Relaxed structures: In2GaN3

In In2GaN3, every N atom was replaced by P, As or Sb. Each began in the structure of In2GaN3, and the atoms and the lattice relaxed within its symmetry.

In2GaN3 (Cmc21), relaxed in r2SCAN:
{"group": "Cmc2_1", "cell": {"a": 3.41, "b": 17.922, "c": 5.523}, "sites": [["Ga", "4a", 0, 0.0524, 0.5007], ["In", "4a", 0, 0.282, 0.9981], ["In", "4a", 0, 0.3957, 0.5008], ["N", "4a", 0, 0.0466, 0.1459], ["N", "4a", 0, 0.2807, 0.6093], ["N", "4a", 0, 0.3983, 0.1051]]}

In2GaN3 (Cmc21), relaxed in PBEsol:
{"group": "Cmc2_1", "cell": {"a": 3.403, "b": 17.876, "c": 5.52}, "sites": [["Ga", "4a", 0, 0.0525, 0.5006], ["In", "4a", 0, 0.2819, 0.9981], ["In", "4a", 0, 0.3955, 0.5003], ["N", "4a", 0, 0.0468, 0.1456], ["N", "4a", 0, 0.2807, 0.6099], ["N", "4a", 0, 0.3982, 0.1056]]}

In2GaP3 (Cmc21), relaxed in r2SCAN:
{"group": "Cmc2_1", "cell": {"a": 4.05, "b": 21.166, "c": 6.671}, "sites": [["Ga", "4a", 0, 0.053, 0.4999], ["In", "4a", 0, 0.2808, 0.9957], ["In", "4a", 0, 0.3937, 0.4963], ["P", "4a", 0, 0.0495, 0.1406], ["P", "4a", 0, 0.2796, 0.6161], ["P", "4a", 0, 0.3959, 0.1115]]}

In2GaP3 (Cmc21), relaxed in PBEsol:
{"group": "Cmc2_1", "cell": {"a": 4.035, "b": 21.068, "c": 6.641}, "sites": [["Ga", "4a", 0, 0.0532, 0.4999], ["In", "4a", 0, 0.2808, 0.996], ["In", "4a", 0, 0.3937, 0.496], ["P", "4a", 0, 0.0496, 0.1404], ["P", "4a", 0, 0.2796, 0.6162], ["P", "4a", 0, 0.3959, 0.1115]]}

In2GaAs3 (Cmc21), relaxed in r2SCAN:
{"group": "Cmc2_1", "cell": {"a": 4.199, "b": 21.904, "c": 6.914}, "sites": [["As", "4a", 0, 0.05, 0.1399], ["As", "4a", 0, 0.2794, 0.6165], ["As", "4a", 0, 0.3955, 0.112], ["Ga", "4a", 0, 0.0531, 0.5001], ["In", "4a", 0, 0.2805, 0.9956], ["In", "4a", 0, 0.3935, 0.496]]}

In2GaAs3 (Cmc21), relaxed in PBEsol:
{"group": "Cmc2_1", "cell": {"a": 4.188, "b": 21.832, "c": 6.894}, "sites": [["As", "4a", 0, 0.0501, 0.3603], ["As", "4a", 0, 0.2794, 0.8834], ["As", "4a", 0, 0.3955, 0.388], ["Ga", "4a", 0, 0.0532, 0.9999], ["In", "4a", 0, 0.2805, 0.5041], ["In", "4a", 0, 0.3935, 0.0043]]}

In2GaSb3 (Cmc21), relaxed in r2SCAN:
{"group": "Cmc2_1", "cell": {"a": 4.52, "b": 23.536, "c": 7.449}, "sites": [["Ga", "4a", 0, 0.0535, 0.0003], ["In", "4a", 0, 0.2803, 0.5045], ["In", "4a", 0, 0.393, 0.0041], ["Sb", "4a", 0, 0.0507, 0.3619], ["Sb", "4a", 0, 0.2791, 0.8826], ["Sb", "4a", 0, 0.3948, 0.3866]]}

In2GaSb3 (Cmc21), relaxed in PBEsol:
{"group": "Cmc2_1", "cell": {"a": 4.5, "b": 23.406, "c": 7.407}, "sites": [["Ga", "4a", 0, 0.0536, 0.4998], ["In", "4a", 0, 0.2803, 0.9958], ["In", "4a", 0, 0.393, 0.4957], ["Sb", "4a", 0, 0.0508, 0.138], ["Sb", "4a", 0, 0.2791, 0.6174], ["Sb", "4a", 0, 0.3948, 0.1133]]}
